Eu5Ga2B8 (P4/mbm)

The starting structure is that of Tb5B8Si2 (P4/mbm), with Tb replaced by Eu, and Si replaced by Ga.

VASP relaxed the atoms and the lattice in PBE+U, with PBE PAW potentials (B, Ga_d, Eu), a 520 eV cutoff, Gaussian smearing of 0.1 eV, U = 6 eV on Eu f and 4×4×3 k-points along the computed cell's own vectors. The spins are collinear and spin–orbit coupling is left out, so no moment has an orbital part. An atom's moment is the part within a sphere round it, so the atoms' moments needn't add up to the cell's. In a test, a search of spin orders like the one below ended with antiparallel spins for three in four known antiferromagnets, and with parallel ones for seven in eight ferromagnets.

Computing times, on virtual CPUs of a shared Intel Xeon server
Method | k-points | Work | Runs | Total CPU time
PBE+U (VASP) | 4×4×3 | 1 cell of 30 atoms, relaxed | 5 | 61 h
A total includes any relaxation, mostly from another method's geometry, and further runs for band edges, spin states, other properties or references, whose cells and meshes can differ.

The PBE+U formation energy is against the pure elements, each relaxed by the same method, and has no fitted corrections. In a test on known compounds, such values lay typically 0.05 eV per atom from measured enthalpies, and over 0.18 in one case of ten. It doesn't show whether the crystal is stable against other compounds.

The crystal is tetragonal, P4/mbm (No. 127), with a = 7.392 Å, c = 9.389 Å. These and the sites are of the conventional cell, and the computed one has 30 atoms.

Element | Site | Position | Spin moment in PBE+U (μB)
B | 8i | 0.0373, 0.1739, 0 | −0.01
B | 4g | 0.0866, 0.4134, 0 | −0.02
B | 4e | 0, 0, 0.1291 | −0.03
Ga | 4h | 0.1134, 0.3866, 1/2 | 0.08
Eu | 8k | 0.3162, 0.1838, 0.2155 | 6.73
Eu | 2b | 0, 0, 1/2 | 6.80

Property | Method and value
Net spin moment of the 30-atom cell | PBE+U gives 72.91 μB
Formation energy | PBE+U gives −0.281 eV/atom
Volume | PBE+U gives 17.10 Å³ per atom

In PBE+U the state given has parallel spins, and no gap or one of under 0.1 eV. Its spins started with sizes of 7 μB on Eu. The crystal was first relaxed from a start with parallel spins, and two other patterns of signs were then tried at that geometry. The first state is the one given. The nearest other had antiparallel spins that don't cancel, with a net moment of 58.74 μB for this cell, and lay 9 meV per atom of Eu above it. So small a difference leaves the true order open. The relaxation kept the symmetry of the atoms and their starting spins. Any distortions of under 0.02 Å were then averaged out.